Ge2Cd2SeTe3 (P3m1)

Ge2Cd2SeTe3 was modelled from Sn2Hg2SeTe3 (P3m1; itself made from Ga2SeS by substitution) by replacing Hg by Zn, then replacing Sn by Ge, then replacing Zn by Cd.

Structure relaxed by r2SCAN+rVV10 in the program VASP.

Computing times, on virtual CPUs of a shared Intel Xeon server
Method | k-points | One run
r2SCAN+rVV10 (VASP) | 10×10×2 | 4.3 min on 8 CPUs
MS-B86bl (VASP) | 10×10×2 | 8.5 min on 2 CPUs
LAK (VASP) | 10×10×2 | 14 min on 2 CPUs
HSE06 (VASP) | 6×6×1 | 7.2 min on 16 CPUs
HSE12s (VASP) | 6×6×1 | 7.8 min on 16 CPUs
One run is the wall time to compute the 8-atom cell from scratch, at fixed geometry with those k-points, plus any analysis of its bands, orbitals and charges, which differs between methods.

A machine-learned potential finds that this structure, once disturbed, distorts and gains at least 115 meV per atom. The density of states is a broadened average over interpolated bands, and can be 20% or more from the value at the Fermi level itself.

The crystal is trigonal (P3m1). Its primitive cell in JSON:
{"lattice_angstrom": [[4.2152, 0.0, 0.0], [-2.1076, 3.6505, 0.0], [0.0, 0.0, 16.9548]], "species": ["Se", "Ge", "Ge", "Te", "Te", "Te", "Cd", "Cd"], "fractional": [[0.0, 0.0, 0.3407], [0.0, 0.0, 0.6523], [0.0, 0.0, 0.836], [0.6667, 0.3333, 0.9194], [0.0, 0.0, 0.1048], [0.6667, 0.3333, 0.5701], [0.6667, 0.3333, 0.3962], [0.6667, 0.3333, 0.1805]]}

Property | r2SCAN+rVV10
Formation energy (eV/atom) | −0.079
Volume per atom (Å³) | 32.61
Density of states at E_F (states/eV per atom) | 0.21

It has no band gap in r2SCAN+rVV10, and the states at the Fermi level are mainly Te p and Ge p.